Relaxed structures: EuB6

In EuB6, one Eu atom in 4 was replaced by Na or Sr. All runs used one cell of 28 atoms, in which the atoms and the lattice relaxed.

Na substituting for Eu in EuB6 (Pm-3m), 1 in 4, spin-polarized, relaxed in PBEsol (VASP):
{"group": "Im-3m", "cell": {"a": 8.266}, "sites": [["B", "48k", 0.1005, 0.2496, 0.2496], ["Eu", "6b", 0, 0, 0.5], ["Na", "2a", 0, 0, 0]]}

Sr substituting for Eu in EuB6 (Pm-3m), 1 in 4, spin-polarized, relaxed in PBEsol (VASP):
{"group": "Im-3m", "cell": {"a": 8.279}, "sites": [["B", "48k", 0.1006, 0.2501, 0.2501], ["Eu", "6b", 0, 0, 0.5], ["Sr", "2a", 0, 0, 0]]}
